Trigonal Ag4InBi from first principles

Ag4InBi was modelled from Au4InSn (R3; itself made from Au5Sn by substitution) by replacing Sn by Bi, then replacing Au by Ag.

The geometry is from PBEsol (VASP, 500 eV cutoff) under symmetry constraints. Values from the machine-learned potential PET-OMat-S follow a separate relaxation.

Computing times, on virtual CPUs of a shared server
Method | k-points | One run
PBEsol (VASP) | 8×8×8 | 2 min on 4 CPUs
LAK (VASP) | 8×8×8 | 16 min on 2 CPUs
PET-OMat-S | n/a | under 1 s on 1 CPU
One run is the wall time to compute the 6-atom cell from scratch, at fixed geometry with those k-points, plus any analysis of its bands, orbitals and charges, which differs between methods.

The relaxed crystal lies within 0.1 Å of the higher symmetry F-43m. In a test of crystals so near a higher symmetry, about one in twenty had stopped over 1 meV per atom short of its minimum.

data_Ag4InBi
_symmetry_space_group_name_H-M 'R3'
_symmetry_Int_Tables_number 146
_cell_length_a 5.545
_cell_length_b 5.545
_cell_length_c 13.583
_cell_angle_alpha 90
_cell_angle_beta 90
_cell_angle_gamma 120
loop_
_atom_site_label
_atom_site_fract_x
_atom_site_fract_y
_atom_site_fract_z
In1 0 0 0.7083
Bi1 0 0 0.9584
Ag1 0.1717 0.3338 0.1666
Ag2 0 0 0.3335

Method | Formation energy (eV/atom) | Volume per atom (Å³) | Bulk modulus (GPa)
PBEsol | 0.014 | 20.10 | n/a
PET-OMat-S | 0.017 | 21.54 | 61

It has no band gap in PBEsol.

At 0 K, PET-OMat-S finds no imaginary vibration in a supercell of 48 atoms.